Relaxed structures: GaAl3N4

Biaxial strain was applied to GaAl3N4 in the (001) plane. Positive strain is tensile. Indices refer to the conventional cell of the ordered crystal (Cm). On the hexagonal axes of the simpler crystal in which Al and Ga aren't told apart, (001) is of the type {10-11}. The atoms and the rest of the lattice relaxed, so that the only stress is the imposed one.

GaAl3N4 (Cm), -1.2% biaxial strain in the (001) plane, relaxed in PBEsol (VASP):
{"group": "Cm", "cell": {"a": 11.311, "b": 3.093, "c": 5.437, "beta": 117.71}, "sites": [["Al", "2a", 0.0009, 0, 0.6659], ["Al", "2a", 0.2497, 0.5, 0.083], ["Al", "2a", 0.4982, 0, 0.165], ["Ga", "2a", 0.2507, 0, 0.583], ["N", "2a", 0.1867, 0.5, 0.3468], ["N", "2a", 0.1899, 0, 0.8614], ["N", "2a", 0.4393, 0.5, 0.2757], ["N", "2a", 0.4445, 0, 0.7792]]}

GaAl3N4 (Cm), +1.2% biaxial strain in the (001) plane, relaxed in PBEsol (VASP):
{"group": "Cm", "cell": {"a": 11.417, "b": 3.168, "c": 5.398, "beta": 117.2}, "sites": [["Al", "2a", 0.0012, 0.5, 0.1696], ["Al", "2a", 0.25, 0, 0.5837], ["Al", "2a", 0.499, 0.5, 0.6659], ["Ga", "2a", 0.2491, 0.5, 0.0823], ["N", "2a", 0.0559, 0.5, 0.8864], ["N", "2a", 0.0608, 0, 0.3926], ["N", "2a", 0.3105, 0.5, 0.4843], ["N", "2a", 0.3134, 0, 0.9751]]}

GaAl3N4 (Cm), +2.4% biaxial strain in the (001) plane, relaxed in PBEsol (VASP):
{"group": "Cm", "cell": {"a": 11.386, "b": 3.205, "c": 5.379, "beta": 116.14}, "sites": [["Al", "2a", 0.001, 0.5, 0.1701], ["Al", "2a", 0.2499, 0, 0.5838], ["Al", "2a", 0.4989, 0.5, 0.6667], ["Ga", "2a", 0.249, 0.5, 0.0826], ["N", "2a", 0.0561, 0.5, 0.8845], ["N", "2a", 0.061, 0, 0.3905], ["N", "2a", 0.3106, 0.5, 0.4857], ["N", "2a", 0.3135, 0, 0.9761]]}

GaAl3N4 (Cm), +2.4% biaxial strain in the (001) plane, other dimensions held, relaxed in PBEsol (VASP):
{"group": "Cm", "cell": {"a": 11.533, "b": 3.205, "c": 5.447, "beta": 117.04}, "sites": [["Al", "2a", 0.0011, 0.5, 0.1693], ["Al", "2a", 0.2499, 0, 0.5836], ["Al", "2a", 0.499, 0.5, 0.666], ["Ga", "2a", 0.2492, 0.5, 0.0823], ["N", "2a", 0.056, 0.5, 0.8864], ["N", "2a", 0.0608, 0, 0.3924], ["N", "2a", 0.3106, 0.5, 0.4847], ["N", "2a", 0.3134, 0, 0.9752]]}
